Ho2Fe15Pb2 (R-3m)

The starting structure is that of Nd2Co15Ga2 (R-3m), with Nd replaced by Ho, Co replaced by Fe, and Ga replaced by Pb.

VASP relaxed the atoms and the lattice in PBE, with PBE PAW potentials (Fe_pv, Ho_3, Pb_d), a 520 eV cutoff, Gaussian smearing of 0.1 eV and 4×4×4 k-points along the computed cell's own vectors. The spins are collinear and spin–orbit coupling is left out, so no moment has an orbital part. An atom's moment is the part within a sphere round it, so the atoms' moments needn't add up to the cell's. In a test, such moments on V to Ni lay typically 0.2 to 0.4 μB from measured ordered moments.

Computing times, on virtual CPUs of a shared server
Method | k-points | Work | Runs | Total CPU time
PBE (VASP) | 4×4×4 | 1 cell of 19 atoms, relaxed | 3 | 1.7 h
A total includes any relaxation, mostly from another method's geometry, and further runs for band edges, spin states, other properties or references, whose cells and meshes can differ.

The 4f electrons of Ho are frozen in the core, as in Ho³⁺, so no computed moment includes theirs. By Hund's rules the free ion has 10 μB, from spin and orbit together, and a crystal's field can lower that. The PBE formation energy is against the pure elements, each relaxed by the same method, and has no fitted corrections. In a test on known compounds, such values lay typically 0.05 eV per atom from measured enthalpies, and over 0.18 in one case of ten.

The crystal is trigonal (R-3m). Its 19-atom cell in JSON:
{"lattice_angstrom": [[4.3763, 2.5267, 4.2168], [-4.3763, 2.5267, 4.2168], [0.0, -5.0533, 4.2168]], "species": ["Fe", "Fe", "Fe", "Fe", "Fe", "Fe", "Fe", "Fe", "Fe", "Fe", "Fe", "Fe", "Fe", "Fe", "Fe", "Ho", "Ho", "Pb", "Pb"], "fractional": [[0.0, 0.5, 0.0], [0.0, 0.0, 0.5], [0.5, 0.0, 0.0], [0.3232, 0.0, 0.6768], [0.6768, 0.3232, 0.0], [0.0, 0.6768, 0.3232], [0.3232, 0.6768, 0.0], [0.0, 0.3232, 0.6768], [0.6768, 0.0, 0.3232], [0.3444, 0.831, 0.3444], [0.3444, 0.3444, 0.831], [0.831, 0.3444, 0.3444], [0.6556, 0.169, 0.6556], [0.6556, 0.6556, 0.169], [0.169, 0.6556, 0.6556], [0.6411, 0.6411, 0.6411], [0.3589, 0.3589, 0.3589], [0.8868, 0.8868, 0.8868], [0.1132, 0.1132, 0.1132]]}

Spin moments in μB, without the 4f electrons of Ho, in the same order of atoms:
PBE: 2.23 2.23 2.23 2.56 2.56 2.56 2.56 2.56 2.56 2.30 2.30 2.30 2.30 2.30 2.30 −0.46 −0.46 −0.07 −0.07

Net spin moment of the 19-atom cell, without the 4f electrons of Ho: PBE gives 34.04 μB
Formation energy: PBE gives 0.131 eV/atom
Volume: PBE gives 14.72 Å³ per atom

In PBE the state given has antiparallel spins that don't cancel, and no gap or one of under 0.1 eV. Its spins started with sizes of 3 μB on Fe. The crystal was relaxed from a start with parallel spins. No other order was tried, so the true one is left open. The relaxation kept the symmetry of the atoms and their starting spins. Any distortions of under 0.02 Å were then averaged out.

As the formation energy is positive, the crystal is unstable against its elements in this method.